TaHfSi2 (P21/m)

This crystal was modelled from ZrTiSi2 (P21/m; itself made from TiSi by substitution) by replacing Ti by Hf, then replacing Zr by Ta.

The DFT code relaxed the cell in PBEsol, with the DFT code's soft PAW datasets, plane waves to 420 eV, Gaussian smearing of 0.1 eV. A copy was also relaxed with the machine-learned potential PET-MAD-S 1.6.

Computing times, on virtual CPUs of a shared Intel Xeon (Granite Rapids) server
Method | k-points | One run
PBEsol | 7×10×6 | 2.2 min on 1 CPU
r2SCAN | 7×10×6 | 3.9 min on 1 CPU
PET-MAD-S 1.6 | n/a | under 1 s on 1 CPU
One run is the wall time to compute the 8-atom cell from scratch, at fixed geometry with those k-points, plus any analysis of its bands, orbitals and charges, which differs between methods.

The density of states is a broadened average over interpolated bands, and can be 20% or more from the value at the Fermi level itself.

Method | Formation energy (eV/atom) | Volume per atom (Å³) | Bulk modulus (GPa) | Density of states at E_F (states/eV per atom)
PBEsol | −0.682 | 15.77 | n/a | 0.41
PET-MAD-S 1.6 | −0.681 | 15.86 | 172 | n/a

It has no band gap in PBEsol, and the states at the Fermi level are mainly Ta d and Hf d.

At 0 K, PET-MAD-S 1.6 finds no imaginary vibration in a supercell of 64 atoms.

Monoclinic, P21/m (No. 11), with a = 5.086 Å, b = 3.763 Å, c = 6.595 Å, β = 91.1°
Si 2e (0.143, 1/4, 0.459), 2e (0.637, 3/4, 0.046)
Hf 2e (0.129, 3/4, 0.176)
Ta 2e (0.628, 1/4, 0.325)